Relaxed structures: Ga3AlB2N6

Hydrostatic pressure was applied to Ga3AlB2N6. The atoms and the lattice relaxed at each pressure.

Ga3AlB2N6 (Amm2), at 0.5 GPa, relaxed in rev-vdW-DF2 (VASP):
{"group": "Amm2", "cell": {"a": 6.516, "b": 2.898, "c": 15.758}, "sites": [["Al", "2b", 0.5, 0, 0.3317], ["B", "2a", 0, 0, 0.3456], ["B", "2b", 0.5, 0, 0.9862], ["Ga", "2a", 0, 0, 0.0027], ["Ga", "2a", 0, 0, 0.686], ["Ga", "2b", 0.5, 0, 0.648], ["N", "2a", 0, 0, 0.1176], ["N", "2a", 0, 0, 0.4349], ["N", "2a", 0, 0, 0.803], ["N", "2b", 0.5, 0, 0.218], ["N", "2b", 0.5, 0, 0.5301], ["N", "2b", 0.5, 0, 0.8961]]}

Ga3AlB2N6 (Amm2), at 1 GPa, relaxed in rev-vdW-DF2 (VASP):
{"group": "Amm2", "cell": {"a": 6.426, "b": 2.895, "c": 15.756}, "sites": [["Al", "2b", 0.5, 0, 0.6685], ["B", "2a", 0, 0, 0.6542], ["B", "2b", 0.5, 0, 0.014], ["Ga", "2a", 0, 0, 0.3138], ["Ga", "2a", 0, 0, 0.9971], ["Ga", "2b", 0.5, 0, 0.3523], ["N", "2a", 0, 0, 0.1968], ["N", "2a", 0, 0, 0.5649], ["N", "2a", 0, 0, 0.8822], ["N", "2b", 0.5, 0, 0.104], ["N", "2b", 0.5, 0, 0.4701], ["N", "2b", 0.5, 0, 0.7821]]}

Ga3AlB2N6 (Amm2), at 2 GPa, relaxed in rev-vdW-DF2 (VASP):
{"group": "Amm2", "cell": {"a": 6.276, "b": 2.889, "c": 15.751}, "sites": [["Al", "2b", 0.5, 0, 0.3313], ["B", "2a", 0, 0, 0.3461], ["B", "2b", 0.5, 0, 0.9857], ["Ga", "2a", 0, 0, 0.0031], ["Ga", "2a", 0, 0, 0.6866], ["Ga", "2b", 0.5, 0, 0.6474], ["N", "2a", 0, 0, 0.118], ["N", "2a", 0, 0, 0.4352], ["N", "2a", 0, 0, 0.8035], ["N", "2b", 0.5, 0, 0.2177], ["N", "2b", 0.5, 0, 0.5297], ["N", "2b", 0.5, 0, 0.8959]]}
